Relaxed structures: SnSi3CGe3

In SnSi3CGe3, one Sn atom in 4 was replaced by Ga, In or Bi. All runs used one cell of 32 atoms, in which the atoms and the lattice relaxed.

SnSi3CGe3 (Pmm2), relaxed in r2SCAN (VASP):
{"group": "Pmm2", "cell": {"a": 3.756, "b": 7.708, "c": 5.348}, "sites": [["C", "1c", 0.5, 0, 0.749], ["Ge", "1d", 0.5, 0.5, 0.7076], ["Ge", "2g", 0, 0.2081, 0.2586], ["Si", "1a", 0, 0, 0.9314], ["Si", "2h", 0.5, 0.201, 0.5283], ["Sn", "1b", 0, 0.5, 0.0381]]}

SnSi3CGe3 (Pmm2), relaxed in PBEsol (VASP):
{"group": "Pmm2", "cell": {"a": 3.711, "b": 7.731, "c": 5.331}, "sites": [["C", "1c", 0.5, 0, 0.7518], ["Ge", "1d", 0.5, 0.5, 0.7016], ["Ge", "2g", 0, 0.2047, 0.2571], ["Si", "1a", 0, 0, 0.9259], ["Si", "2h", 0.5, 0.1991, 0.5307], ["Sn", "1b", 0, 0.5, 0.0451]]}

Ga substituting for Sn in SnSi3CGe3 (Pmm2), 1 in 4, relaxed in r2SCAN (VASP):
{"group": "Fmm2", "cell": {"a": 14.446, "b": 15.562, "c": 10.746}, "sites": [["C", "16e", 0.125, 0.2479, 0.3761], ["Ga", "4a", 0, 0, 0.2009], ["Ge", "8c", 0, 0.1413, 0.1215], ["Ge", "8c", 0, 0.1485, 0.6292], ["Ge", "8d", 0.0951, 0, 0.4038], ["Ge", "8d", 0.1339, 0, 0.8954], ["Ge", "16e", 0.2494, 0.1443, 0.1219], ["Si", "8b", 0.25, 0.25, 0.2815], ["Si", "8c", 0, 0.2454, 0.2836], ["Si", "16e", 0.1224, 0.1489, 0.4871], ["Si", "16e", 0.125, 0.1505, 0.9827], ["Sn", "4a", 0, 0, 0.7323], ["Sn", "8d", 0.2307, 0, 0.2328]]}

Ga substituting for Sn in SnSi3CGe3 (Pmm2), 1 in 4, relaxed in PBEsol (VASP):
{"group": "Fmm2", "cell": {"a": 14.367, "b": 15.538, "c": 10.717}, "sites": [["C", "16e", 0.1253, 0.2474, 0.3754], ["Ga", "4a", 0, 0, 0.1979], ["Ge", "8c", 0, 0.1423, 0.1213], ["Ge", "8c", 0, 0.1497, 0.6302], ["Ge", "8d", 0.0934, 0, 0.406], ["Ge", "8d", 0.1351, 0, 0.8954], ["Ge", "16e", 0.2493, 0.1451, 0.1225], ["Si", "8b", 0.25, 0.25, 0.2832], ["Si", "8c", 0, 0.2448, 0.2858], ["Si", "16e", 0.1224, 0.1489, 0.4867], ["Si", "16e", 0.1252, 0.1509, 0.9814], ["Sn", "4a", 0, 0, 0.731], ["Sn", "8d", 0.228, 0, 0.2317]]}

In substituting for Sn in SnSi3CGe3 (Pmm2), 1 in 4, relaxed in r2SCAN (VASP):
{"group": "Fmm2", "cell": {"a": 14.456, "b": 15.688, "c": 10.779}, "sites": [["C", "16e", 0.1263, 0.2469, 0.3758], ["Ge", "8c", 0, 0.1477, 0.6299], ["Ge", "8c", 0, 0.1509, 0.1164], ["Ge", "8d", 0.0951, 0, 0.4098], ["Ge", "8d", 0.1333, 0, 0.8957], ["Ge", "16e", 0.2493, 0.1437, 0.123], ["In", "4a", 0, 0, 0.1885], ["Si", "8b", 0.25, 0.25, 0.2804], ["Si", "8c", 0, 0.2474, 0.285], ["Si", "16e", 0.123, 0.149, 0.4882], ["Si", "16e", 0.1262, 0.152, 0.9816], ["Sn", "4a", 0, 0, 0.7321], ["Sn", "8d", 0.2299, 0, 0.2353]]}

In substituting for Sn in SnSi3CGe3 (Pmm2), 1 in 4, relaxed in PBEsol (VASP):
{"group": "Fmm2", "cell": {"a": 14.382, "b": 15.658, "c": 10.744}, "sites": [["C", "16e", 0.1266, 0.2466, 0.3752], ["Ge", "8c", 0, 0.1493, 0.6304], ["Ge", "8c", 0, 0.1525, 0.1168], ["Ge", "8d", 0.0931, 0, 0.4112], ["Ge", "8d", 0.1333, 0, 0.8964], ["Ge", "16e", 0.2493, 0.144, 0.1235], ["In", "4a", 0, 0, 0.1844], ["Si", "8b", 0.25, 0.25, 0.2817], ["Si", "8c", 0, 0.2472, 0.288], ["Si", "16e", 0.123, 0.1491, 0.4874], ["Si", "16e", 0.1263, 0.1523, 0.9806], ["Sn", "4a", 0, 0, 0.7295], ["Sn", "8d", 0.2282, 0, 0.2353]]}

Bi substituting for Sn in SnSi3CGe3 (Pmm2), 1 in 4, relaxed in r2SCAN (VASP):
{"group": "Fmm2", "cell": {"a": 15.287, "b": 15.411, "c": 10.625}, "sites": [["Bi", "4a", 0, 0, 0.7302], ["C", "16e", 0.1259, 0.2496, 0.3749], ["Ge", "8c", 0, 0.1461, 0.1191], ["Ge", "8c", 0, 0.1532, 0.6165], ["Ge", "8d", 0.1243, 0, 0.3947], ["Ge", "8d", 0.1293, 0, 0.897], ["Ge", "16e", 0.2497, 0.146, 0.1203], ["Si", "8b", 0.25, 0.25, 0.2852], ["Si", "8c", 0, 0.2487, 0.2878], ["Si", "16e", 0.1251, 0.1507, 0.9867], ["Si", "16e", 0.1263, 0.1494, 0.4859], ["Sn", "4a", 0, 0, 0.2333], ["Sn", "8d", 0.2484, 0, 0.2324]]}

Bi substituting for Sn in SnSi3CGe3 (Pmm2), 1 in 4, relaxed in PBEsol (VASP):
{"group": "Fmm2", "cell": {"a": 14.898, "b": 15.602, "c": 10.605}, "sites": [["Bi", "4a", 0, 0, 0.227], ["C", "16e", 0.1258, 0.249, 0.8733], ["Ge", "8c", 0, 0.148, 0.6198], ["Ge", "8c", 0, 0.1553, 0.1194], ["Ge", "8d", 0.123, 0, 0.9026], ["Ge", "8d", 0.1321, 0, 0.403], ["Ge", "16e", 0.2495, 0.1479, 0.622], ["Si", "8b", 0.25, 0.25, 0.2872], ["Si", "8c", 0, 0.2478, 0.7903], ["Si", "16e", 0.1254, 0.1522, 0.4834], ["Si", "16e", 0.1259, 0.1506, 0.9841], ["Sn", "4a", 0, 0, 0.7259], ["Sn", "8d", 0.2462, 0, 0.7256]]}
